Relaxed structures: Ti3Ir4In

In Ti3Ir4In, one In atom in 4 was replaced by Ge or Pb. All runs used one cell of 32 atoms, in which the atoms and the lattice relaxed.

Ti3Ir4In (P4/mmm), relaxed in HSE06:
{"group": "P4/mmm", "cell": {"a": 4.14, "c": 7.086}, "sites": [["In", "1d", 0.5, 0.5, 0.5], ["Ir", "4i", 0, 0.5, 0.239], ["Ti", "1a", 0, 0, 0], ["Ti", "1b", 0, 0, 0.5], ["Ti", "1c", 0.5, 0.5, 0]]}

Ti3Ir4In (P4/mmm), relaxed in HSE12s:
{"group": "P4/mmm", "cell": {"a": 4.135, "c": 7.06}, "sites": [["In", "1d", 0.5, 0.5, 0.5], ["Ir", "4i", 0, 0.5, 0.2388], ["Ti", "1a", 0, 0, 0], ["Ti", "1b", 0, 0, 0.5], ["Ti", "1c", 0.5, 0.5, 0]]}

Ge substituting for In in Ti3Ir4In (P4/mmm), 1 in 4, relaxed in r2SCAN:
{"group": "I4/mmm", "cell": {"a": 8.252, "c": 14.233}, "sites": [["Ge", "2a", 0, 0, 0], ["In", "2b", 0, 0, 0.5], ["In", "4c", 0, 0.5, 0], ["Ir", "16n", 0, 0.2456, 0.1252], ["Ir", "16n", 0, 0.2508, 0.3705], ["Ti", "4d", 0, 0.5, 0.25], ["Ti", "4e", 0, 0, 0.251], ["Ti", "8f", 0.25, 0.25, 0.25], ["Ti", "8h", 0.248, 0.248, 0]]}

Ge substituting for In in Ti3Ir4In (P4/mmm), 1 in 4, relaxed in PBEsol:
{"group": "I4/mmm", "cell": {"a": 8.188, "c": 14.219}, "sites": [["Ge", "2a", 0, 0, 0], ["In", "2b", 0, 0, 0.5], ["In", "4c", 0, 0.5, 0], ["Ir", "16n", 0, 0.2458, 0.1256], ["Ir", "16n", 0, 0.2508, 0.3706], ["Ti", "4d", 0, 0.5, 0.25], ["Ti", "4e", 0, 0, 0.2512], ["Ti", "8f", 0.25, 0.25, 0.25], ["Ti", "8h", 0.248, 0.248, 0]]}

Ge substituting for In in Ti3Ir4In (P4/mmm), 1 in 4, relaxed in HSE06:
{"group": "I4/mmm", "cell": {"a": 8.232, "c": 14.167}, "sites": [["Ge", "2a", 0, 0, 0], ["In", "2b", 0, 0, 0.5], ["In", "4c", 0, 0.5, 0], ["Ir", "16n", 0, 0.2455, 0.1246], ["Ir", "16n", 0, 0.2507, 0.3706], ["Ti", "4d", 0, 0.5, 0.25], ["Ti", "4e", 0, 0, 0.2503], ["Ti", "8f", 0.25, 0.25, 0.25], ["Ti", "8h", 0.2486, 0.2486, 0]]}

Ge substituting for In in Ti3Ir4In (P4/mmm), 1 in 4, relaxed in HSE12s:
{"group": "I4/mmm", "cell": {"a": 8.22, "c": 14.122}, "sites": [["Ge", "2a", 0, 0, 0], ["In", "2b", 0, 0, 0.5], ["In", "4c", 0, 0.5, 0], ["Ir", "16n", 0, 0.2455, 0.1248], ["Ir", "16n", 0, 0.2507, 0.3705], ["Ti", "4d", 0, 0.5, 0.25], ["Ti", "4e", 0, 0, 0.2503], ["Ti", "8f", 0.25, 0.25, 0.25], ["Ti", "8h", 0.2485, 0.2485, 0]]}

Pb substituting for In in Ti3Ir4In (P4/mmm), 1 in 4, relaxed in r2SCAN:
{"group": "I4/mmm", "cell": {"a": 8.285, "c": 14.372}, "sites": [["In", "2b", 0, 0, 0.5], ["In", "4c", 0, 0.5, 0], ["Ir", "16n", 0, 0.25, 0.3707], ["Ir", "16n", 0, 0.2518, 0.1324], ["Pb", "2a", 0, 0, 0], ["Ti", "4d", 0, 0.5, 0.25], ["Ti", "4e", 0, 0, 0.2527], ["Ti", "8f", 0.25, 0.25, 0.25], ["Ti", "8h", 0.2483, 0.2483, 0.5]]}

Pb substituting for In in Ti3Ir4In (P4/mmm), 1 in 4, relaxed in PBEsol:
{"group": "I4/mmm", "cell": {"a": 8.219, "c": 14.356}, "sites": [["In", "2b", 0, 0, 0.5], ["In", "4c", 0, 0.5, 0], ["Ir", "16n", 0, 0.25, 0.3708], ["Ir", "16n", 0, 0.2517, 0.1322], ["Pb", "2a", 0, 0, 0], ["Ti", "4d", 0, 0.5, 0.25], ["Ti", "4e", 0, 0, 0.2525], ["Ti", "8f", 0.25, 0.25, 0.25], ["Ti", "8h", 0.2482, 0.2482, 0.5]]}

Pb substituting for In in Ti3Ir4In (P4/mmm), 1 in 4, relaxed in r2SCAN+SOC:
{"group": "I4/mmm", "cell": {"a": 8.273, "c": 14.409}, "sites": [["In", "2b", 0, 0, 0.5], ["In", "4c", 0, 0.5, 0], ["Ir", "16n", 0, 0.25, 0.3708], ["Ir", "16n", 0, 0.2517, 0.1325], ["Pb", "2a", 0, 0, 0], ["Ti", "4d", 0, 0.5, 0.25], ["Ti", "4e", 0, 0, 0.2529], ["Ti", "8f", 0.25, 0.25, 0.25], ["Ti", "8h", 0.2486, 0.2486, 0.5]]}

Pb substituting for In in Ti3Ir4In (P4/mmm), 1 in 4, relaxed in HSE06:
{"group": "I4/mmm", "cell": {"a": 8.268, "c": 14.295}, "sites": [["In", "2b", 0, 0, 0.5], ["In", "4c", 0, 0.5, 0], ["Ir", "16n", 0, 0.25, 0.3703], ["Ir", "16n", 0, 0.2513, 0.1325], ["Pb", "2a", 0, 0, 0], ["Ti", "4d", 0, 0.5, 0.25], ["Ti", "4e", 0, 0, 0.2524], ["Ti", "8f", 0.25, 0.25, 0.25], ["Ti", "8h", 0.2482, 0.2482, 0.5]]}

Pb substituting for In in Ti3Ir4In (P4/mmm), 1 in 4, relaxed in HSE12s:
{"group": "I4/mmm", "cell": {"a": 8.257, "c": 14.245}, "sites": [["In", "2b", 0, 0, 0.5], ["In", "4c", 0, 0.5, 0], ["Ir", "16n", 0, 0.25, 0.3702], ["Ir", "16n", 0, 0.2512, 0.1325], ["Pb", "2a", 0, 0, 0], ["Ti", "4d", 0, 0.5, 0.25], ["Ti", "4e", 0, 0, 0.2523], ["Ti", "8f", 0.25, 0.25, 0.25], ["Ti", "8h", 0.2482, 0.2482, 0.5]]}
